Relaxed structures: In2GaBP4

One point defect at a time was put into In2GaBP4: In vacancy (site 2 of 2); Li interstitial; F interstitial. The perfect cell has 32 atoms. Its lattice was held, and the atoms relaxed.

In2GaBP4 (Pm), relaxed in r2SCAN+rVV10:
{"group": "Pm", "cell": {"a": 6.656, "b": 3.845, "c": 6.766, "beta": 109.37}, "sites": [["B", "1a", 0.0045, 0, 0.995], ["Ga", "1b", 0.4954, 0.5, 0.9972], ["In", "1a", 0.5041, 0, 0.4931], ["In", "1b", 0.9946, 0.5, 0.4966], ["P", "1a", 0.3354, 0, 0.0991], ["P", "1a", 0.8963, 0, 0.6824], ["P", "1b", 0.3815, 0.5, 0.6408], ["P", "1b", 0.8882, 0.5, 0.0958]]}

A neutral In vacancy (site 2 of 2) in In2GaBP4 (Pm), 32-atom cell, relaxed in r2SCAN:
31
Lattice="4.4394 0 6.3859 -6.6797 7.7227 0.0147 -6.6797 -7.7227 0.0147" pbc="T T T"
Ga -3.366 2.071 0.081
P -4.65 -3.777 0.491
P -7.643 -1.827 0.583
P -7.752 1.845 0.591
P -4.809 3.853 0.642
P -7.728 -5.346 0.711
P -11.435 -0.146 0.699
P -4.65 0.063 0.691
P -7.561 5.582 0.666
In -4.376 -3.98 3.039
In -7.965 -2.015 3.159
In -4.343 -0.183 3.207
In -7.986 1.785 3.216
In -1.098 1.963 3.195
In -4.804 4.025 3.23
In -0.652 -2.082 3.306
P -5.647 1.781 4.018
P -5.662 -2.109 4.083
P 1.977 -0.451 4.11
P 1.266 1.647 4.155
P -2.052 -0.121 4.331
P -2.208 -3.847 4.35
P -2.467 3.795 4.361
P -9.221 -0.144 4.511
Ga 1.207 -1.686 6.232
B -1.96 7.027 6.246
Ga -5.792 1.82 6.303
B -2.292 -3.692 6.39
Ga -5.66 -1.972 6.395
B -2.209 0.016 6.368
B -2.318 3.781 6.364

A neutral In vacancy (site 2 of 2) in In2GaBP4 (Pm), 32-atom cell, relaxed in PBEsol:
31
Lattice="4.4136 0 6.3642 -6.6392 7.6738 0.0135 -6.6392 -7.6738 0.0135" pbc="T T T"
Ga -10.035 -1.957 0.03
Ga -3.339 2.056 0.078
P -4.636 -3.747 0.474
P -7.585 -1.802 0.581
P -7.697 1.838 0.579
P -4.792 3.826 0.644
P -7.655 -5.313 0.688
P -11.381 -0.142 0.728
P -4.628 0.059 0.674
P -7.519 5.527 0.659
In -4.345 -3.952 3.014
In -7.918 -1.988 3.156
In -4.303 -0.191 3.181
In -7.938 1.773 3.202
In -1.078 1.967 3.176
In -4.769 4.011 3.226
In -0.649 -2.057 3.294
P 1.951 -0.486 4.046
P -5.604 1.765 4.001
P -5.625 -2.097 4.083
P 1.272 1.628 4.13
P -2.191 -3.813 4.346
P -2.033 -0.106 4.328
P -2.45 3.77 4.361
P -9.175 -0.133 4.508
Ga 1.184 -1.701 6.17
B -1.955 6.968 6.232
Ga -5.764 1.804 6.286
B -2.275 -3.647 6.373
B -2.195 0.032 6.355
B -2.316 3.733 6.358

A neutral In vacancy (site 2 of 2) in In2GaBP4 (Pm), 32-atom cell, relaxed in r2SCAN+rVV10:
31
Lattice="4.4248 0 6.3739 -6.6559 7.6901 0.0134 -6.6559 -7.6901 0.0134" pbc="T T T"
Ga -3.351 2.061 0.077
P -4.63 -3.756 0.482
P -7.616 -1.817 0.58
P -7.725 1.841 0.587
P -4.791 3.838 0.642
P -7.693 -5.334 0.703
P -11.394 -0.134 0.715
P -4.633 0.063 0.688
P -7.542 5.563 0.671
In -4.356 -3.965 3.024
In -7.939 -2.004 3.148
In -4.32 -0.19 3.196
In -7.959 1.772 3.204
In -1.094 1.956 3.185
In -4.788 4.012 3.224
In -0.642 -2.073 3.3
P -5.624 1.768 4.007
P -5.644 -2.106 4.077
P 1.964 -0.464 4.095
P 1.263 1.638 4.14
P -2.198 -3.83 4.339
P -2.04 -0.122 4.324
P -2.462 3.779 4.354
P -9.189 -0.143 4.5
Ga 1.2 -1.684 6.218
B -1.956 7.009 6.242
Ga -5.768 1.813 6.289
B -2.28 -3.675 6.374
Ga -5.638 -1.957 6.386
B -2.202 0.02 6.358
B -2.313 3.764 6.356

A neutral Li interstitial in In2GaBP4 (Pm), 32-atom cell, spin-polarized, relaxed in r2SCAN:
33
Lattice="4.4394 0 6.3859 -6.6797 7.7227 0.0147 -6.6797 -7.7227 0.0147" pbc="T T T"
Ga -3.385 -1.878 0.036
Ga -10.053 1.944 0.041
Ga -3.313 2.014 0.009
B -6.779 -4.12 0.056
B -6.738 3.873 0.061
P -7.574 -5.954 0.584
P -4.707 -3.873 0.682
P -11.319 -0.029 0.673
P -4.658 0.181 0.693
P -7.633 2.104 0.66
P -4.786 3.853 0.67
P -7.679 5.845 0.667
P -7.995 -2.674 0.858
In -1.156 2.047 3.116
In -4.452 -7.677 3.186
In -4.433 -3.825 3.19
In -1.197 -1.848 3.219
In -4.45 0.109 3.241
In -7.847 1.963 3.223
In -4.423 3.937 3.177
In -7.836 -1.987 3.26
P -5.555 -1.875 4.126
P 1.066 -1.878 4.138
P 1.075 1.98 4.115
P -5.602 2.03 4.157
P -2.255 -3.849 4.42
P -8.911 -0.009 4.359
P -2.224 0.178 4.431
P -2.274 3.878 4.461
Li -1.76 -1.664 6.094
B -1.967 0.732 6.28
Ga -5.698 -2.049 6.407
B -8.881 -0.019 6.382

A neutral Li interstitial in In2GaBP4 (Pm), 32-atom cell, spin-polarized, relaxed in PBEsol:
33
Lattice="4.4136 0 6.3642 -6.6392 7.6738 0.0135 -6.6392 -7.6738 0.0135" pbc="T T T"
B -6.679 -4.153 0.038
Ga -3.395 -1.848 0.031
Ga -9.977 1.934 0.034
Ga -3.261 2.039 0.024
B -6.738 3.915 0.084
P -7.472 -5.992 0.537
P -4.798 3.84 0.647
P -4.686 -3.854 0.661
P -11.24 -0.034 0.654
P -4.638 0.192 0.676
P -7.587 2.124 0.654
P -7.627 5.81 0.653
P -8.117 -3.041 1
In -1.167 2.119 3.044
In -4.339 3.934 3.127
In -4.422 -7.623 3.163
In -4.393 -3.838 3.164
In -7.733 -1.926 3.227
In -1.179 -1.796 3.219
In -4.377 0.136 3.207
In -7.772 1.984 3.202
P -5.455 -1.857 4.101
P 1.078 -1.876 4.116
P -5.532 2.044 4.129
P 1.035 1.956 4.107
P -8.84 0.014 4.328
P -2.228 -3.803 4.414
P -2.177 0.224 4.439
P -2.235 3.914 4.476
Li -2.031 -1.676 6.185
B -8.795 -0.072 6.339
B -1.942 0.76 6.266
Ga -5.659 -2.035 6.379

A neutral Li interstitial in In2GaBP4 (Pm), 32-atom cell, spin-polarized, relaxed in r2SCAN+rVV10:
33
Lattice="4.4248 0 6.3739 -6.6559 7.6901 0.0134 -6.6559 -7.6901 0.0134" pbc="T T T"
Ga -3.374 -1.871 0.037
Ga -10.015 1.933 0.039
Ga -3.298 2.006 0.011
B -6.75 -4.108 0.056
B -6.724 3.865 0.065
P -7.547 -5.936 0.582
P -4.689 -3.859 0.679
P -11.279 -0.031 0.669
P -4.64 0.177 0.692
P -7.612 2.095 0.659
P -4.772 3.837 0.666
P -7.652 5.817 0.664
P -7.972 -2.673 0.86
In -1.156 2.041 3.106
In -4.433 -7.641 3.176
In -4.413 -3.808 3.179
In -7.804 -1.972 3.248
In -1.194 -1.839 3.209
In -4.43 0.114 3.229
In -7.818 1.955 3.212
In -4.399 3.927 3.163
P -5.531 -1.863 4.117
P 1.063 -1.867 4.131
P -5.58 2.028 4.147
P 1.069 1.975 4.11
P -2.244 -3.832 4.413
P -8.879 -0.007 4.351
P -2.217 0.176 4.424
P -2.263 3.867 4.456
Li -1.752 -1.667 6.076
B -1.962 0.725 6.271
Ga -5.676 -2.038 6.392
B -8.85 -0.029 6.37

A neutral F interstitial in In2GaBP4 (Pm), 32-atom cell, relaxed in r2SCAN:
33
Lattice="4.4394 0 6.3859 -6.6797 7.7227 0.0147 -6.6797 -7.7227 0.0147" pbc="T T T"
B -6.558 0.471 0.016
Ga -3.219 2.034 0.014
B -6.762 3.967 0.048
P -7.472 -6.09 0.529
P -4.679 -3.886 0.624
F -7.31 -0.502 0.648
P -11.232 -0.069 0.629
P -4.544 0.174 0.648
P -7.618 2.214 0.629
P -4.799 3.862 0.61
P -7.638 5.814 0.65
P -8.212 -3.278 0.982
In -4.366 -3.855 3.123
In -7.75 -2.023 3.131
In -1.115 2.069 3.054
In -4.363 3.908 3.102
In -11.078 0.033 3.164
In -4.349 0.088 3.169
In -7.795 1.955 3.173
In -1.149 -1.865 3.252
P -5.481 -1.892 4.083
P 1.142 -1.906 4.107
P -5.537 1.995 4.117
P 1.132 1.979 4.098
P -8.826 -0.064 4.301
P -2.199 -3.882 4.396
P -2.142 0.178 4.364
P -2.237 3.915 4.452
B -8.789 -0.127 6.332
B -2.25 -4.197 6.391
Ga -5.627 -2.09 6.374
Ga 1.038 -1.872 6.387
Ga -5.57 1.958 6.397

A neutral F interstitial in In2GaBP4 (Pm), 32-atom cell, relaxed in PBEsol:
33
Lattice="4.4136 0 6.3642 -6.6392 7.6738 0.0135 -6.6392 -7.6738 0.0135" pbc="T T T"
Ga -3.386 -1.85 0.008
B -6.519 0.471 0.016
Ga -3.177 2.053 0.033
B -6.741 3.952 0.06
P -7.407 -6.073 0.515
P -4.664 -3.86 0.614
F -7.272 -0.523 0.631
P -11.173 -0.07 0.623
P -4.521 0.193 0.634
P -7.575 2.197 0.624
P -4.791 3.844 0.598
P -7.59 5.78 0.645
P -8.189 -3.316 0.989
In -1.103 2.069 3.027
In -4.332 -3.832 3.103
In -7.703 -2.014 3.113
In -11.01 0.038 3.15
In -4.31 0.097 3.144
In -4.321 3.885 3.072
In -1.143 -1.848 3.24
In -7.753 1.944 3.159
P -5.441 -1.872 4.063
P 1.141 -1.9 4.093
P -5.501 1.991 4.1
P 1.123 1.972 4.096
P -8.77 -0.069 4.295
P -2.184 -3.855 4.395
P -2.117 0.194 4.351
P -2.222 3.891 4.451
B -8.73 -0.152 6.314
B -2.228 -4.193 6.376
Ga -5.593 -2.071 6.352
Ga -5.537 1.945 6.378

A neutral F interstitial in In2GaBP4 (Pm), 32-atom cell, relaxed in r2SCAN+rVV10:
33
Lattice="4.4248 0 6.3739 -6.6559 7.6901 0.0134 -6.6559 -7.6901 0.0134" pbc="T T T"
B -6.539 0.467 0.022
Ga -3.202 2.032 0.019
B -6.745 3.953 0.049
P -7.442 -6.074 0.526
P -4.662 -3.869 0.621
P -11.19 -0.069 0.625
P -4.53 0.175 0.645
P -7.595 2.203 0.626
P -4.787 3.848 0.605
P -7.614 5.791 0.648
F -7.292 -0.508 0.656
P -8.188 -3.274 0.977
In -1.113 2.06 3.045
In -4.346 -3.838 3.112
In -7.719 -2.01 3.112
In -4.34 3.894 3.086
In -1.144 -1.857 3.242
In -11.036 0.036 3.153
In -4.329 0.091 3.158
In -7.769 1.946 3.162
P -5.46 -1.881 4.072
P 1.14 -1.898 4.1
P -5.516 1.992 4.107
P 1.126 1.973 4.095
P -8.793 -0.066 4.292
P -2.189 -3.865 4.389
P -2.133 0.176 4.363
P -2.226 3.901 4.444
B -8.756 -0.136 6.32
B -2.236 -4.185 6.379
Ga -5.602 -2.077 6.359
Ga 1.034 -1.862 6.376
Ga -5.548 1.948 6.383
